Relaxed structures: YCoF5

In YCoF5, every Y atom was replaced by Er or Lu. Each began in the structure of YCoF5, and the atoms and the lattice relaxed within its symmetry.

YCoF5 (C2/c), spin-polarized, relaxed in PBEsol (VASP):
{"group": "C2/c", "cell": {"a": 8.908, "b": 6.64, "c": 7.45, "beta": 114.24}, "sites": [["Co", "4a", 0, 0, 0], ["F", "4e", 0, 0.1114, 0.25], ["F", "8f", 0.0102, 0.3141, 0.9658], ["F", "8f", 0.239, 0.0266, 0.6246], ["Y", "4e", 0, 0.4466, 0.25]]}

LuCoF5 (C2/c), spin-polarized, relaxed in PBEsol (VASP):
{"group": "C2/c", "cell": {"a": 8.832, "b": 6.621, "c": 7.354, "beta": 114.04}, "sites": [["Co", "4a", 0, 0, 0], ["F", "4e", 0, 0.1163, 0.25], ["F", "8f", 0.01, 0.316, 0.9645], ["F", "8f", 0.2405, 0.0276, 0.6259], ["Lu", "4e", 0, 0.4471, 0.25]]}
